Relaxed structures: Mg2Cd2HgSe5

Biaxial strain was applied to Mg2Cd2HgSe5 in the (11-20) plane. Positive strain is tensile. Indices refer to the conventional cell of the ordered crystal (P3m1). The atoms and the rest of the lattice relaxed, so that the only stress is the imposed one.

Mg2Cd2HgSe5 (P3m1), -1.5% biaxial strain in the (11-20) plane, relaxed in PBE (VASP):
{"group": "Cm", "cell": {"a": 7.421, "b": 4.42, "c": 34.706, "beta": 90.0}, "sites": [["Cd", "2a", 0.0011, 0, 0.302], ["Cd", "2a", 0.0012, 0, 0.1044], ["Cd", "2a", 0.0023, 0, 0.8975], ["Cd", "2a", 0.332, 0, 0.4047], ["Hg", "2a", 0.3309, 0, 0.7931], ["Hg", "2a", 0.3315, 0, 0.0004], ["Mg", "2a", 0.0006, 0, 0.5048], ["Mg", "2a", 0.0017, 0, 0.695], ["Mg", "2a", 0.3323, 0, 0.2044], ["Mg", "2a", 0.3331, 0, 0.5997], ["Se", "2a", 0.3381, 0, 0.5255], ["Se", "2a", 0.339, 0, 0.3276], ["Se", "2a", 0.3391, 0, 0.1298], ["Se", "2a", 0.3393, 0, 0.7153], ["Se", "2a", 0.3401, 0, 0.9227], ["Se", "2a", 0.4931, 0.5, 0.8202], ["Se", "2a", 0.4936, 0.5, 0.0272], ["Se", "2a", 0.494, 0.5, 0.4302], ["Se", "2a", 0.4948, 0.5, 0.2249], ["Se", "2a", 0.4956, 0.5, 0.6206]]}

Mg2Cd2HgSe5 (P3m1), +1.5% biaxial strain in the (11-20) plane, relaxed in PBE (VASP):
{"group": "Cm", "cell": {"a": 7.647, "b": 4.285, "c": 35.763, "beta": 90.0}, "sites": [["Cd", "2a", 0, 0, 0.8966], ["Cd", "2a", 0.0002, 0, 0.6987], ["Cd", "2a", 0.0005, 0, 0.1029], ["Cd", "2a", 0.1665, 0.5, 0.5963], ["Hg", "2a", 0.1661, 0.5, 0.2069], ["Hg", "2a", 0.1665, 0.5, 0.0003], ["Mg", "2a", 0.0004, 0, 0.4963], ["Mg", "2a", 0.0007, 0, 0.3051], ["Mg", "2a", 0.1662, 0.5, 0.7966], ["Mg", "2a", 0.1665, 0.5, 0.4008], ["Se", "2a", 0.1705, 0.5, 0.474], ["Se", "2a", 0.1708, 0.5, 0.8699], ["Se", "2a", 0.1709, 0.5, 0.6721], ["Se", "2a", 0.171, 0.5, 0.2833], ["Se", "2a", 0.1712, 0.5, 0.0765], ["Se", "2a", 0.4952, 0.5, 0.1788], ["Se", "2a", 0.4955, 0.5, 0.9724], ["Se", "2a", 0.4957, 0.5, 0.5697], ["Se", "2a", 0.496, 0.5, 0.7744], ["Se", "2a", 0.4963, 0.5, 0.3784]]}

Mg2Cd2HgSe5 (P3m1), +3% biaxial strain in the (11-20) plane, relaxed in PBE (VASP):
{"group": "Cm", "cell": {"a": 7.76, "b": 4.229, "c": 36.292, "beta": 90.0}, "sites": [["Cd", "2a", 0.0001, 0, 0.6989], ["Cd", "2a", 0.0002, 0, 0.103], ["Cd", "2a", 0.1667, 0.5, 0.5967], ["Cd", "2a", 0.4996, 0.5, 0.8969], ["Hg", "2a", 0.1663, 0.5, 0.2069], ["Hg", "2a", 0.1669, 0.5, 0.0005], ["Mg", "2a", 0.0005, 0, 0.4968], ["Mg", "2a", 0.0012, 0, 0.3052], ["Mg", "2a", 0.1658, 0.5, 0.7969], ["Mg", "2a", 0.1664, 0.5, 0.4011], ["Se", "2a", 0.1735, 0.5, 0.4738], ["Se", "2a", 0.1739, 0.5, 0.8699], ["Se", "2a", 0.1743, 0.5, 0.2827], ["Se", "2a", 0.1743, 0.5, 0.6719], ["Se", "2a", 0.1745, 0.5, 0.0762], ["Se", "2a", 0.4916, 0.5, 0.1785], ["Se", "2a", 0.492, 0.5, 0.9722], ["Se", "2a", 0.4924, 0.5, 0.5697], ["Se", "2a", 0.4929, 0.5, 0.7742], ["Se", "2a", 0.4935, 0.5, 0.378]]}

Mg2Cd2HgSe5 (P3m1), +3% biaxial strain in the (11-20) plane, other dimensions held, relaxed in PBE (VASP):
{"group": "Cm", "cell": {"a": 7.76, "b": 4.35, "c": 36.292, "beta": 90.0}, "sites": [["Cd", "2a", 0.0001, 0, 0.8966], ["Cd", "2a", 0.0002, 0, 0.6986], ["Cd", "2a", 0.0003, 0, 0.1026], ["Cd", "2a", 0.1666, 0.5, 0.5964], ["Hg", "2a", 0.166, 0.5, 0.2065], ["Hg", "2a", 0.1664, 0.5, 0.0001], ["Mg", "2a", 0.0004, 0, 0.4966], ["Mg", "2a", 0.0009, 0, 0.305], ["Mg", "2a", 0.1661, 0.5, 0.7967], ["Mg", "2a", 0.1664, 0.5, 0.4009], ["Se", "2a", 0.1701, 0.5, 0.4741], ["Se", "2a", 0.1704, 0.5, 0.8702], ["Se", "2a", 0.1705, 0.5, 0.6723], ["Se", "2a", 0.1707, 0.5, 0.0765], ["Se", "2a", 0.1707, 0.5, 0.2829], ["Se", "2a", 0.4957, 0.5, 0.1787], ["Se", "2a", 0.4959, 0.5, 0.9725], ["Se", "2a", 0.4963, 0.5, 0.5701], ["Se", "2a", 0.4964, 0.5, 0.7744], ["Se", "2a", 0.4967, 0.5, 0.3783]]}
